Lu2Mn6Rh3C6 (P6/mmm)

The starting structure is that of Lu2Rh9B6 (P6/mmm), with the Rh on one of its sites replaced by Mn, and B replaced by C.

VASP relaxed the atoms and the lattice in PBE, with PBE PAW potentials (C, Mn_pv, Rh_pv, Lu_3), a 520 eV cutoff, Gaussian smearing of 0.1 eV and 6×6×3 k-points along the computed cell's own vectors. The spins are collinear and spin–orbit coupling is left out, so no moment has an orbital part. An atom's moment is the part within a sphere round it, so the atoms' moments needn't add up to the cell's. In a test, such moments on V to Ni lay typically 0.2 to 0.4 μB from measured ordered moments. In a test, a search of spin orders like the one below ended with antiparallel spins for three in four known antiferromagnets, and with parallel ones for seven in eight ferromagnets.

Computing times, on virtual CPUs of a shared Intel Xeon server
Method | k-points | Work | Runs | Total CPU time
PBE (VASP) | 6×6×3 | 1 cell of 17 atoms, relaxed | 11 | 2.2 h
A total includes any relaxation, mostly from another method's geometry, and further runs for band edges, spin states, other properties or references, whose cells and meshes can differ.

The PBE formation energy is against the pure elements, each relaxed by the same method, and has no fitted corrections. In a test on known compounds, such values lay typically 0.05 eV per atom from measured enthalpies, and over 0.18 in one case of ten. It doesn't show whether the crystal is stable against other compounds.

The crystal is hexagonal (P6/mmm). Its 17-atom cell in extended XYZ format, in Å:
17
Lattice="5.2741 0 0 -2.637 4.5675 0 0 0 8.2831" pbc="T T T"
C 0 3.045 0
C 2.637 1.522 0
C 0 3.045 5.669
C 2.637 1.522 5.669
C 2.637 1.522 2.615
C 0 3.045 2.615
Mn 2.637 0 6.984
Mn -1.319 2.284 6.984
Mn 1.319 2.284 6.984
Mn 2.637 0 1.299
Mn -1.319 2.284 1.299
Mn 1.319 2.284 1.299
Rh 2.637 0 4.142
Rh -1.319 2.284 4.142
Rh 1.319 2.284 4.142
Lu 0 0 5.781
Lu 0 0 2.502

Spin moments in μB, in the same order of atoms:
PBE: 0.00 0.00 −0.04 −0.04 0.04 0.04 1.50 1.50 1.50 −1.50 −1.50 −1.50 0.00 0.00 0.00 −0.10 0.10

Net spin moment of the 17-atom cell: PBE gives 0.00 μB
Formation energy: PBE gives −0.012 eV/atom
Volume: PBE gives 11.74 Å³ per atom

In PBE the state given has antiparallel spins that cancel, and no gap or one of under 0.1 eV. Its spins started with sizes of 4 μB on Mn. The crystal was first relaxed from a start with parallel spins, and two other patterns of signs were then tried at that geometry. The lower lay 45 meV per atom of Mn below the first state, so it was relaxed in its turn and is the one given. The first had parallel spins, with a net moment of 6.92 μB for this cell. An order that wasn't tried may lie lower. The relaxation kept the symmetry of the atoms and their starting spins. Any distortions of under 0.02 Å were then averaged out.